Orthorhombic NaSr2Fe3O6 from first principles

The starting structure is that of LiBa2Cu3O6 (Fmmm), with Cu replaced by Fe, Li replaced by Na, and Ba replaced by Sr.

VASP relaxed the atoms and the lattice in PBE+U, with PBE PAW potentials (O, Na_pv, Fe_pv, Sr_sv), a 520 eV cutoff, Gaussian smearing of 0.05 eV, U = 5.3 eV on Fe d and 4×4×4 k-points along the computed cell's own vectors. r2SCAN was run once at that geometry, with no U, from the same starting spins. The spins are collinear and spin–orbit coupling is left out, so no moment has an orbital part. An atom's moment is the part within a sphere round it, so the atoms' moments needn't add up to the cell's. In a test, such moments on V to Ni lay typically 0.2 to 0.4 μB from measured ordered moments. In a test, a search of spin orders like the one below ended with antiparallel spins for three in four known antiferromagnets, and with parallel ones for seven in eight ferromagnets.

Computing times, on virtual CPUs of a shared server
Method | k-points | Work | Runs | Total CPU time
PBE+U (VASP) | 4×4×4 | 1 cell of 24 atoms, relaxed | 11 | 13 h
r2SCAN (VASP) | 4×4×4 | 1 cell of 24 atoms, fixed geometry | 1 | 2.2 h
A total includes any relaxation, mostly from another method's geometry, and further runs for band edges, spin states, other properties or references, whose cells and meshes can differ.

The PBE+U formation energy is against the pure elements, each relaxed by the same method but with no U on Fe. It includes the fitted corrections of Wang et al. (2021) that the Materials Project uses: −0.687 eV for each O and −2.256 eV for each Fe. In a test on known compounds, such values lay typically 0.05 eV per atom from measured enthalpies, and over 0.18 in one case of ten. It doesn't show whether the crystal is stable against other compounds.

Net spin moment of the 24-atom cell: PBE+U gives 0.00 μB, r2SCAN gives 0.00 μB
Formation energy: PBE+U gives −1.991 eV/atom
Volume: PBE+U gives 14.41 Å³ per atom

In PBE+U the state given has antiparallel spins that cancel, and a gap at the computed k-points. Its spins started with sizes of 5 μB on Fe. The crystal was first relaxed from a start with parallel spins, and two other patterns of signs were then tried at that geometry. The lower lay 52 meV per atom of Fe below the first state, so it was relaxed in its turn and is the one given. The first had parallel spins, with a net moment of 22.00 μB for this cell. An order that wasn't tried may lie lower. The relaxation kept the symmetry of the atoms and their starting spins. Any distortions of under 0.02 Å were then averaged out.

The crystal is orthorhombic (Fmmm). Its 24-atom cell in POSCAR format:
NaSr2Fe3O6
1.0
0 5.649 7.0346
4.3525 0 7.0346
4.3525 5.649 0
O Na Fe Sr
12 2 6 4
Direct
0.8997 0.2909 0.3307
0.4787 0.3307 0.2909
0.6693 0.5213 0.1003
0.7091 0.1003 0.5213
0.1003 0.7091 0.6693
0.5213 0.6693 0.7091
0.9449 0.6932 0.3068
0.0551 0.3068 0.6932
0.3307 0.4787 0.8997
0.2909 0.8997 0.4787
0.6932 0.9449 0.0551
0.3068 0.0551 0.9449
0.6735 0.6735 0.3265
0.3265 0.3265 0.6735
0.996 0.2969 0.004
0.7031 0.004 0.2969
0.004 0.7031 0.996
0.2969 0.996 0.7031
0.6788 0.3212 0.3212
0.3212 0.6788 0.6788
0.75 0.75 0.75
0.25 0.25 0.25
0.2437 0.7563 0.2437
0.7563 0.2437 0.7563

Spin moments in μB, in the same order of atoms:
PBE+U: 0.05 0.05 0.05 0.05 −0.05 −0.05 0.00 0.00 −0.05 −0.05 0.00 0.00 0.00 0.00 3.68 3.68 −3.68 −3.68 −2.95 2.95 0.00 0.00 0.00 0.00
r2SCAN: 0.03 0.03 0.03 0.03 −0.03 −0.03 0.00 0.00 −0.03 −0.03 0.00 0.00 0.00 0.00 3.53 3.53 −3.52 −3.52 −2.62 2.62 0.00 0.00 0.00 0.00